Relaxed structures: BaZnGe3

Films of BaZnGe3 with (100) faces were cut to different thicknesses. Each has the bulk's composition, and bare surfaces. Indices refer to the conventional cell of the ordered crystal (I4mm). The in-plane lattice was held at the bulk's, and all atoms relaxed.

BaZnGe3 (I4mm), relaxed in PBEsol (VASP):
{"group": "I4mm", "cell": {"a": 4.694, "c": 9.919}, "sites": [["Ba", "2a", 0, 0, 0.9991], ["Ge", "2a", 0, 0, 0.3762], ["Ge", "4b", 0, 0.5, 0.249], ["Zn", "2a", 0, 0, 0.6331]]}

The (100) surface of BaZnGe3 (I4mm), 4.7 Å film, relaxed in r2SCAN (VASP):
10
Lattice="10.0487 0 0 0 4.7375 0 0 0 15.3509" pbc="T T F"
Ge 7.658 0 6.397
Ba 5.004 2.369 6.37
Ge 2.435 0 6.497
Zn 1.299 2.369 6.734
Ge 8.79 2.369 6.652
Zn 6.323 0 8.617
Ge 3.766 0 8.699
Ge 7.459 2.369 8.854
Ba 10.028 0 8.981
Ge 2.634 2.369 8.954

The (100) surface of BaZnGe3 (I4mm), 4.7 Å film, relaxed in PBEsol (VASP):
10
Lattice="9.9184 0 0 0 4.6947 0 0 0 15.3509" pbc="T T F"
Ge 7.54 0 6.419
Ba 4.937 2.347 6.411
Ge 2.427 0 6.518
Ge 8.672 2.347 6.609
Zn 1.283 2.347 6.716
Zn 6.242 0 8.635
Ge 3.713 0 8.742
Ge 7.386 2.347 8.833
Ba 9.896 0 8.94
Ge 2.581 2.347 8.932

The (100) surface of BaZnGe3 (I4mm), 7.1 Å film, relaxed in r2SCAN (VASP):
15
Lattice="10.0487 0 0 0 4.7375 0 0 0 17.7017" pbc="T T F"
Ge 2.535 0 6.525
Ge 7.522 0 6.484
Ba 5.044 2.369 6.496
Ge 8.777 2.369 6.608
Zn 1.292 2.369 6.651
Ba 0.008 0 8.851
Ge 3.787 0 8.851
Zn 6.358 0 8.851
Ge 2.554 2.369 8.851
Ge 7.488 2.369 8.851
Zn 1.292 2.369 11.05
Ge 8.777 2.369 11.094
Ge 2.535 0 11.177
Ge 7.522 0 11.218
Ba 5.044 2.369 11.206

The (100) surface of BaZnGe3 (I4mm), 7.1 Å film, relaxed in PBEsol (VASP):
15
Lattice="9.9184 0 0 0 4.6947 0 0 0 17.7017" pbc="T T F"
Ge 2.506 0 6.544
Ge 7.413 0 6.501
Zn 1.28 2.347 6.648
Ba 4.979 2.347 6.552
Ge 8.668 2.347 6.606
Ba 0.001 0 8.851
Ge 3.747 0 8.851
Zn 6.278 0 8.851
Ge 2.503 2.347 8.851
Ge 7.4 2.347 8.851
Zn 1.28 2.347 11.054
Ba 4.979 2.347 11.149
Ge 8.668 2.347 11.095
Ge 2.506 0 11.158
Ge 7.413 0 11.2

The (100) surface of BaZnGe3 (I4mm), 9.4 Å film, relaxed in r2SCAN (VASP):
20
Lattice="10.0487 0 0 0 4.7375 0 0 0 20.0526" pbc="T T F"
Ge 7.506 0 6.419
Ge 2.498 0 6.517
Ba 5.014 2.369 6.462
Zn 1.34 2.369 6.683
Ge 8.798 2.369 6.678
Ge 3.803 0 8.796
Zn 6.355 0 8.773
Ba 0.012 0 8.897
Ge 2.54 2.369 8.946
Ge 7.483 2.369 8.875
Ge 7.565 0 11.107
Ge 2.458 0 11.178
Ba 5.037 2.369 11.155
Zn 1.331 2.369 11.279
Ge 8.827 2.369 11.257
Ge 3.774 0 13.375
Zn 6.364 0 13.37
Ge 7.523 2.369 13.535
Ba 10.038 0 13.591
Ge 2.481 2.369 13.634

The (100) surface of BaZnGe3 (I4mm), 9.4 Å film, relaxed in PBEsol (VASP):
20
Lattice="9.9184 0 0 0 4.6947 0 0 0 20.0526" pbc="T T F"
Ge 2.466 0 6.546
Ge 7.413 0 6.477
Ba 4.946 2.347 6.543
Zn 1.32 2.347 6.684
Ge 8.686 2.347 6.667
Ge 3.759 0 8.823
Zn 6.275 0 8.81
Ba 0.009 0 8.916
Ge 2.497 2.347 8.931
Ge 7.389 2.347 8.865
Ge 7.456 0 11.121
Ba 4.969 2.347 11.137
Ge 2.43 0 11.187
Zn 1.316 2.347 11.243
Ge 8.718 2.347 11.23
Ge 3.727 0 13.386
Zn 6.279 0 13.369
Ba 9.906 0 13.51
Ge 7.425 2.347 13.506
Ge 2.454 2.347 13.576
